Relaxed structures: Ga6PSb5

In Ga6PSb5, one Ga atom in 24 (site 3 of 4) was replaced by Al, Cd or In. All runs used one cell of 48 atoms, in which the atoms and the lattice relaxed.

Ga6PSb5 (Pmm2), relaxed in HSE06:
{"group": "Pmm2", "cell": {"a": 4.261, "b": 12.799, "c": 6.017}, "sites": [["Ga", "1a", 0, 0, 0.0379], ["Ga", "1d", 0.5, 0.5, 0.4923], ["Ga", "2g", 0, 0.3299, 0.9927], ["Ga", "2h", 0.5, 0.1499, 0.4907], ["P", "1c", 0.5, 0, 0.2524], ["Sb", "1b", 0, 0.5, 0.7475], ["Sb", "2g", 0, 0.1578, 0.7516], ["Sb", "2h", 0.5, 0.3261, 0.25]]}

Al substituting for Ga (site 3 of 4) in Ga6PSb5 (Pmm2), 1 in 24, relaxed in r2SCAN:
48
Lattice="-8.5126 -0.0002 -5.9993 8.5126 -0.0002 -5.9993 0 -12.8084 -0.0005" pbc="T T T"
Ga 0 -0.001 -11.773
P -2.13 -12.807 -10.487
P 2.13 -12.807 -10.487
Ga -2.128 -10.891 -9.057
Ga 2.128 -10.891 -9.057
Ga -2.131 -1.915 -9.06
Ga 2.131 -1.915 -9.06
Ga -2.129 -6.408 -9.05
Ga 2.129 -6.408 -9.05
Sb -4.256 -10.786 -7.491
Sb 0 -10.785 -7.49
Sb 4.256 -10.786 -7.491
Sb -4.253 -6.407 -7.51
Sb 0 -6.414 -7.519
Sb 4.253 -6.407 -7.51
Sb -4.254 -2.022 -7.486
Sb 0 -2.015 -7.5
Sb 4.254 -2.022 -7.486
Ga -4.254 -8.586 -6.044
Ga 0 -8.587 -6.045
Ga 4.254 -8.586 -6.044
Ga -4.26 -4.226 -6.042
Al 0 -4.224 -6.042
Ga 4.26 -4.226 -6.042
Ga -4.254 -12.807 -5.772
Ga 0 -12.807 -5.775
Ga 4.254 -12.807 -5.772
Sb -6.383 -8.634 -4.502
Sb -2.127 -8.633 -4.499
Sb 2.127 -8.633 -4.499
Sb 6.383 -8.634 -4.502
Sb -6.386 -4.177 -4.5
Sb -2.138 -4.175 -4.49
Sb 2.138 -4.175 -4.49
Sb 6.386 -4.177 -4.5
P -2.127 0 -4.484
P 2.127 0 -4.484
Ga -2.127 -10.891 -3.057
Ga 2.127 -10.891 -3.057
Ga -2.132 -1.915 -3.052
Ga 2.132 -1.915 -3.052
Ga -2.132 -6.406 -3.042
Ga 2.132 -6.406 -3.042
Sb 0 -10.785 -1.49
Sb 0 -6.404 -1.514
Sb 0 -2.023 -1.49
Ga 0 -8.582 -0.045
Ga 0 -4.226 -0.045

Al substituting for Ga (site 3 of 4) in Ga6PSb5 (Pmm2), 1 in 24, relaxed in PBEsol:
48
Lattice="-8.473 -0.0003 -5.9871 8.473 -0.0003 -5.9871 0 -12.7878 -0.0006" pbc="T T T"
Ga 0 -0.001 -11.734
P -2.12 -12.786 -10.469
P 2.12 -12.786 -10.469
Sb -2.12 -8.627 -10.475
Sb 2.12 -8.627 -10.475
Sb -2.116 -4.164 -10.473
Sb 2.116 -4.164 -10.473
Ga -2.117 -10.88 -9.04
Ga 2.117 -10.88 -9.04
Ga -2.12 -6.398 -9.044
Ga 2.12 -6.398 -9.044
Ga -2.122 -1.905 -9.044
Ga 2.122 -1.905 -9.044
Sb -4.236 -10.776 -7.473
Sb 0 -10.777 -7.47
Sb 4.236 -10.776 -7.473
Sb -4.234 -6.397 -7.492
Sb 0 -6.406 -7.502
Sb 4.234 -6.397 -7.492
Sb -4.234 -2.01 -7.467
Sb 0 -2.002 -7.483
Sb 4.234 -2.01 -7.467
Ga -4.234 -8.577 -6.04
Ga 0 -8.578 -6.041
Ga 4.234 -8.577 -6.04
Ga -4.24 -4.215 -6.039
Al 0 -4.213 -6.038
Ga 4.24 -4.215 -6.039
Ga -4.234 -12.786 -5.746
Ga 4.234 -12.786 -5.746
Ga 0 0.001 -5.747
Sb -2.117 -8.625 -4.484
Sb 2.117 -8.625 -4.484
Sb -2.13 -4.162 -4.474
Sb 2.13 -4.162 -4.474
P -2.118 0 -4.478
P 2.118 0 -4.478
Ga -2.117 -10.88 -3.052
Ga 2.117 -10.88 -3.052
Ga -2.122 -6.396 -3.048
Ga 2.122 -6.396 -3.048
Ga -2.122 -1.905 -3.046
Ga 2.122 -1.905 -3.046
Sb 0 -10.775 -1.483
Sb 0 -6.393 -1.509
Sb 0 -2.012 -1.484
Ga 0 -8.572 -0.053
Ga 0 -4.214 -0.053

Al substituting for Ga (site 3 of 4) in Ga6PSb5 (Pmm2), 1 in 24, relaxed in HSE06:
48
Lattice="-8.5241 -0.0002 -6.0181 8.5241 -0.0002 -6.0181 0 -12.8023 -0.0004" pbc="T T T"
Ga 0 0 -11.809
P -2.132 -12.801 -10.519
P 2.132 -12.801 -10.519
Ga -2.131 -10.884 -9.084
Ga 2.131 -10.884 -9.084
Ga -2.132 -6.404 -9.077
Ga 2.132 -6.404 -9.077
Ga -2.133 -1.917 -9.087
Ga 2.133 -1.917 -9.087
Sb -4.262 -10.782 -7.515
Sb 0 -10.782 -7.513
Sb 4.262 -10.782 -7.515
Sb -4.26 -6.403 -7.536
Sb 0 -6.408 -7.542
Sb 4.26 -6.403 -7.536
Sb -4.26 -2.02 -7.511
Sb 0 -2.015 -7.522
Sb 4.26 -2.02 -7.511
Ga -4.26 -8.581 -6.062
Ga 0 -8.582 -6.063
Ga 4.26 -8.581 -6.062
Ga -4.264 -4.224 -6.061
Al 0 -4.222 -6.061
Ga 4.264 -4.224 -6.061
Ga -4.26 -12.801 -5.791
Ga 4.26 -12.801 -5.791
Ga 0 0.001 -5.792
Sb -6.392 -8.629 -4.516
Sb -2.13 -8.628 -4.514
Sb 2.13 -8.628 -4.514
Sb 6.392 -8.629 -4.516
Sb -6.394 -4.175 -4.515
Sb -2.138 -4.173 -4.507
Sb 2.138 -4.173 -4.507
Sb 6.394 -4.175 -4.515
P -2.131 0 -4.499
P 2.131 0 -4.499
Ga -2.13 -10.884 -3.066
Ga 2.13 -10.884 -3.066
Ga -2.134 -6.402 -3.052
Ga 2.134 -6.402 -3.052
Ga -2.134 -1.917 -3.062
Ga 2.134 -1.917 -3.062
Sb 0 -10.782 -1.495
Sb 0 -6.401 -1.52
Sb 0 -2.02 -1.495
Ga 0 -8.579 -0.045
Ga 0 -4.223 -0.044

Cd substituting for Ga (site 3 of 4) in Ga6PSb5 (Pmm2), 1 in 24, relaxed in r2SCAN:
48
Lattice="-8.5044 -0.0009 -6.0186 8.5044 -0.0009 -6.0186 0 -12.8385 -0.0018" pbc="T T T"
Ga 0 -0.005 -11.818
Sb -2.11 -4.186 -10.521
Sb 2.11 -4.186 -10.521
Ga -2.119 -10.918 -9.103
Ga 2.119 -10.918 -9.103
Ga -2.122 -6.446 -9.105
Ga 2.122 -6.446 -9.105
Ga -2.12 -1.894 -9.106
Ga 2.12 -1.894 -9.106
Sb 0 -6.495 -7.593
Sb 0 -1.965 -7.571
Sb -4.24 -10.816 -7.531
Sb 0 -10.82 -7.516
Sb 4.24 -10.816 -7.531
Sb -4.22 -6.43 -7.509
Sb 4.22 -6.43 -7.509
Sb -4.224 -2.023 -7.487
Sb 4.224 -2.023 -7.487
Ga -4.222 -8.624 -6.071
Ga 0 -8.617 -6.092
Ga 4.222 -8.624 -6.071
Cd 0 -4.246 -6.068
Ga -4.259 -4.236 -6.044
Ga 4.259 -4.236 -6.044
Ga -4.226 -12.828 -5.791
Ga 4.226 -12.828 -5.791
Ga 0 -0.005 -5.804
P -6.361 -12.825 -4.528
P 6.361 -12.825 -4.528
Sb -6.36 -8.666 -4.542
Sb 6.36 -8.666 -4.542
Sb -2.111 -8.646 -4.505
Sb 2.111 -8.646 -4.505
P -2.118 0.001 -4.486
P 2.118 0.001 -4.486
Sb -2.199 -4.18 -4.432
Sb 2.199 -4.18 -4.432
Ga -2.122 -10.911 -3.068
Ga 2.122 -10.911 -3.068
Ga -2.162 -6.414 -3.035
Ga 2.162 -6.414 -3.035
Ga -2.16 -1.92 -3.042
Ga 2.16 -1.92 -3.042
Sb 0 -10.808 -1.495
Sb 0 -6.416 -1.523
Sb 0 -2.03 -1.5
Ga 0 -8.598 -0.052
Ga 0 -4.235 -0.053

Cd substituting for Ga (site 3 of 4) in Ga6PSb5 (Pmm2), 1 in 24, relaxed in PBEsol:
48
Lattice="-8.4691 -0.0008 -5.9918 8.4691 -0.0008 -5.9918 0 -12.7961 -0.0018" pbc="T T T"
Ga 0 -0.008 -11.76
Sb -2.102 -4.167 -10.471
Sb 2.102 -4.167 -10.471
Ga -2.108 -10.887 -9.063
Ga 2.108 -10.887 -9.063
Ga -2.114 -6.424 -9.069
Ga 2.114 -6.424 -9.069
Ga -2.111 -1.884 -9.065
Ga 2.111 -1.884 -9.065
Sb 0 -6.465 -7.555
Sb -4.222 -10.784 -7.499
Sb 0 -10.788 -7.481
Sb 4.222 -10.784 -7.499
Sb -4.202 -6.408 -7.474
Sb 4.202 -6.408 -7.474
Sb -4.206 -2.015 -7.453
Sb 0 -1.963 -7.532
Sb 4.206 -2.015 -7.453
Ga 0 -8.588 -6.069
Ga -4.203 -8.599 -6.045
Ga 4.203 -8.599 -6.045
Ga -4.241 -4.221 -6.018
Cd 0 -4.23 -6.042
Ga 4.241 -4.221 -6.018
Ga -4.208 -12.785 -5.76
Ga 4.208 -12.785 -5.76
Ga 0 -0.007 -5.771
P -6.335 -12.784 -4.513
P -2.108 -12.795 -4.472
P 2.108 -12.795 -4.472
P 6.335 -12.784 -4.513
Sb -6.333 -8.641 -4.519
Sb -2.1 -8.62 -4.481
Sb 2.1 -8.62 -4.481
Sb 6.333 -8.641 -4.519
Sb -2.182 -4.161 -4.415
Sb 2.182 -4.161 -4.415
Ga -2.112 -10.877 -3.054
Ga 2.112 -10.877 -3.054
Ga -2.154 -6.391 -3.026
Ga 2.154 -6.391 -3.026
Ga -2.151 -1.909 -3.029
Ga 2.151 -1.909 -3.029
Sb 0 -10.775 -1.484
Sb 0 -6.395 -1.518
Sb 0 -2.022 -1.494
Ga 0 -8.569 -0.053
Ga 0 -4.22 -0.054

Cd substituting for Ga (site 3 of 4) in Ga6PSb5 (Pmm2), 1 in 24, relaxed in HSE06:
48
Lattice="-8.5257 -0.0002 -6.0398 8.5257 -0.0002 -6.0398 0 -12.8258 -0.0005" pbc="T T T"
Ga 0 -0.003 -11.86
Sb -2.116 -4.181 -10.56
Sb 2.116 -4.181 -10.56
Ga -2.125 -10.905 -9.131
Ga 2.125 -10.905 -9.131
Ga -2.131 -6.438 -9.134
Ga 2.131 -6.438 -9.134
Ga -2.127 -1.892 -9.137
Ga 2.127 -1.892 -9.137
Sb -4.252 -10.806 -7.556
Sb 4.252 -10.806 -7.556
Sb 0 -6.489 -7.625
Sb 0 -1.958 -7.601
Sb 0 -10.811 -7.543
Sb -4.232 -6.422 -7.537
Sb 4.232 -6.422 -7.537
Sb -4.235 -2.019 -7.516
Sb 4.235 -2.019 -7.516
Ga -4.235 -8.615 -6.089
Ga 0 -8.607 -6.107
Ga 4.235 -8.615 -6.089
Ga -4.271 -4.23 -6.064
Cd 0 -4.239 -6.087
Ga 4.271 -4.23 -6.064
Ga -4.239 -12.815 -5.811
Ga 4.239 -12.815 -5.811
Ga 0 -0.005 -5.82
Sb -6.377 -8.657 -4.557
Sb 6.377 -8.657 -4.557
P -6.378 -12.812 -4.544
P 6.378 -12.812 -4.544
Sb -2.118 -8.637 -4.521
Sb 2.118 -8.637 -4.521
P -2.124 0 -4.505
P 2.124 0 -4.505
Sb -2.206 -4.177 -4.449
Sb 2.206 -4.177 -4.449
Ga -2.128 -10.9 -3.077
Ga 2.128 -10.9 -3.077
Ga -2.163 -1.919 -3.052
Ga 2.163 -1.919 -3.052
Ga -2.164 -6.408 -3.043
Ga 2.164 -6.408 -3.043
Sb 0 -10.799 -1.501
Sb 0 -6.41 -1.529
Sb 0 -2.025 -1.505
Ga 0 -8.59 -0.049
Ga 0 -4.23 -0.049

In substituting for Ga (site 3 of 4) in Ga6PSb5 (Pmm2), 1 in 24, relaxed in r2SCAN:
48
Lattice="-8.5346 -0.0008 -6.0122 8.5346 -0.0008 -6.0122 0 -12.8463 -0.0018" pbc="T T T"
Ga 0 -0.002 -11.806
Sb -2.118 -4.189 -10.521
Sb 2.118 -4.189 -10.521
Ga -2.13 -10.925 -9.088
Ga 2.13 -10.925 -9.088
Ga -2.154 -6.444 -9.096
Ga 2.154 -6.444 -9.096
Ga -2.148 -1.905 -9.101
Ga 2.148 -1.905 -9.101
Sb 0 -6.532 -7.614
Sb 0 -1.932 -7.576
Sb -4.258 -10.821 -7.521
Sb 0 -10.819 -7.51
Sb 4.258 -10.821 -7.521
Sb -4.248 -6.436 -7.507
Sb 4.248 -6.436 -7.507
Sb -4.25 -2.02 -7.487
Sb 4.25 -2.02 -7.487
Ga -4.248 -8.629 -6.06
Ga 0 -8.633 -6.057
Ga 4.248 -8.629 -6.06
In 0 -4.25 -6.059
Ga -4.293 -4.238 -6.051
Ga 4.293 -4.238 -6.051
Ga -4.249 -12.833 -5.787
Ga 0 -12.828 -5.785
Ga 4.249 -12.833 -5.787
P -6.388 -12.836 -4.517
P -2.129 -12.841 -4.487
P 2.129 -12.841 -4.487
P 6.388 -12.836 -4.517
Sb -6.388 -8.671 -4.534
Sb -2.128 -8.659 -4.503
Sb 2.128 -8.659 -4.503
Sb 6.388 -8.671 -4.534
Sb -2.236 -4.185 -4.424
Sb 2.236 -4.185 -4.424
Ga -2.129 -10.919 -3.06
Ga 2.129 -10.919 -3.06
Ga -2.156 -6.439 -3.022
Ga 2.156 -6.439 -3.022
Ga -2.153 -1.902 -3.034
Ga 2.153 -1.902 -3.034
Sb 0 -10.813 -1.491
Sb 0 -6.421 -1.519
Sb 0 -2.031 -1.494
Ga 0 -8.604 -0.048
Ga 0 -4.238 -0.047

In substituting for Ga (site 3 of 4) in Ga6PSb5 (Pmm2), 1 in 24, relaxed in PBEsol:
48
Lattice="-8.4934 -0.0009 -5.9996 8.4934 -0.0009 -5.9996 0 -12.8233 -0.0018" pbc="T T T"
Ga 0 -0.003 -11.766
Sb -2.109 -4.175 -10.495
Sb 2.109 -4.175 -10.495
Ga -2.118 -10.913 -9.07
Ga 2.118 -10.913 -9.07
Ga -2.146 -6.431 -9.09
Ga 2.146 -6.431 -9.09
Ga -2.14 -1.896 -9.084
Ga 2.14 -1.896 -9.084
Sb 0 -6.517 -7.596
Sb 0 -1.922 -7.556
Sb -4.237 -10.81 -7.503
Sb 0 -10.809 -7.49
Sb 4.237 -10.81 -7.503
Sb -4.227 -6.426 -7.489
Sb 4.227 -6.426 -7.489
Sb -4.229 -2.009 -7.467
Sb 4.229 -2.009 -7.467
Ga -4.226 -8.62 -6.054
Ga 0 -8.62 -6.052
Ga 4.226 -8.62 -6.054
Ga -4.27 -4.227 -6.05
In 0 -4.238 -6.052
Ga 4.27 -4.227 -6.05
Ga -4.229 -12.809 -5.761
Ga 0 -12.807 -5.758
Ga 4.229 -12.809 -5.761
P -6.358 -12.813 -4.511
P -2.118 -12.817 -4.481
P 2.118 -12.817 -4.481
P 6.358 -12.813 -4.511
Sb -6.357 -8.661 -4.519
Sb 6.357 -8.661 -4.519
Sb -2.117 -8.649 -4.489
Sb 2.117 -8.649 -4.489
Sb -2.226 -4.171 -4.408
Sb 2.226 -4.171 -4.408
Ga -2.118 -10.906 -3.053
Ga 2.118 -10.906 -3.053
Ga -2.146 -6.428 -3.029
Ga 2.146 -6.428 -3.029
Ga -2.143 -1.891 -3.029
Ga 2.143 -1.891 -3.029
Sb 0 -10.802 -1.482
Sb 0 -6.409 -1.514
Sb 0 -2.02 -1.487
Ga 0 -8.592 -0.055
Ga 0 -4.227 -0.056

In substituting for Ga (site 3 of 4) in Ga6PSb5 (Pmm2), 1 in 24, relaxed in HSE06:
48
Lattice="-8.5461 -0.0008 -6.0315 8.5461 -0.0008 -6.0315 0 -12.8393 -0.0016" pbc="T T T"
Ga 0 -0.001 -11.844
Sb -2.121 -4.187 -10.555
Sb 2.121 -4.187 -10.555
Ga -2.133 -10.918 -9.115
Ga 2.133 -10.918 -9.115
Ga -2.156 -6.44 -9.123
Ga 2.156 -6.44 -9.123
Ga -2.151 -1.907 -9.128
Ga 2.151 -1.907 -9.128
Sb 0 -6.524 -7.636
Sb 0 -1.931 -7.598
Sb -4.264 -10.816 -7.544
Sb 0 -10.814 -7.535
Sb 4.264 -10.816 -7.544
Sb -4.255 -6.432 -7.534
Sb 4.255 -6.432 -7.534
Sb -4.257 -2.018 -7.512
Sb 4.257 -2.018 -7.512
Ga -4.255 -8.623 -6.079
Ga 0 -8.627 -6.075
Ga 4.255 -8.623 -6.079
Ga -4.298 -4.236 -6.071
In 0 -4.246 -6.079
Ga 4.298 -4.236 -6.071
Ga -4.257 -12.827 -5.806
Ga 0 -12.821 -5.803
Ga 4.257 -12.827 -5.806
P -6.398 -12.829 -4.53
P -2.132 -12.834 -4.502
P 2.132 -12.834 -4.502
P 6.398 -12.829 -4.53
Sb -6.397 -8.666 -4.547
Sb -2.132 -8.654 -4.518
Sb 2.132 -8.654 -4.518
Sb 6.397 -8.666 -4.547
Sb -2.235 -4.184 -4.443
Sb 2.235 -4.184 -4.443
Ga -2.133 -10.912 -3.068
Ga 2.133 -10.912 -3.068
Ga -2.158 -6.435 -3.033
Ga 2.158 -6.435 -3.033
Ga -2.155 -1.904 -3.045
Ga 2.155 -1.904 -3.045
Sb 0 -10.809 -1.497
Sb 0 -6.417 -1.525
Sb 0 -2.028 -1.499
Ga 0 -8.6 -0.048
Ga 0 -4.236 -0.046
